Relaxed structures: Fe3Pt

In Fe3Pt, a fraction x of the Pt atoms was replaced by Pd. Every composition used one cell of 16 atoms with 4 of these sites, and the atoms and the lattice relaxed.

Fe12PdPt3 (Im-3m), spin-polarized, relaxed in r2SCAN (our DFT code):
{"group": "Im-3m", "cell": {"a": 7.489}, "sites": [["Fe", "24h", 0, 0.2494, 0.2494], ["Pd", "2a", 0, 0, 0], ["Pt", "6b", 0, 0, 0.5]]}

Fe6PdPt (P4/mmm), spin-polarized, relaxed in r2SCAN (our DFT code) (doubtful):
{"group": "P4/mmm", "cell": {"a": 5.16, "c": 3.936}, "sites": [["Fe", "2f", 0, 0.5, 0], ["Fe", "4k", 0.2484, 0.2484, 0.5], ["Pd", "1a", 0, 0, 0], ["Pt", "1c", 0.5, 0.5, 0]]}

Fe12Pd3Pt (Im-3m), spin-polarized, relaxed in r2SCAN (our DFT code):
{"group": "Im-3m", "cell": {"a": 7.476}, "sites": [["Fe", "24h", 0, 0.2507, 0.2507], ["Pd", "6b", 0, 0, 0.5], ["Pt", "2a", 0, 0, 0]]}

Fe3Pd (Pm-3m), spin-polarized, relaxed in PBEsol (VASP):
{"group": "Pm-3m", "cell": {"a": 3.667}, "sites": [["Fe", "3c", 0, 0.5, 0.5], ["Pd", "1a", 0, 0, 0]]}

Fe3Pd (Pm-3m), spin-polarized, relaxed in r2SCAN (our DFT code):
{"group": "Pm-3m", "cell": {"a": 3.735}, "sites": [["Fe", "3c", 0, 0.5, 0.5], ["Pd", "1a", 0, 0, 0]]}
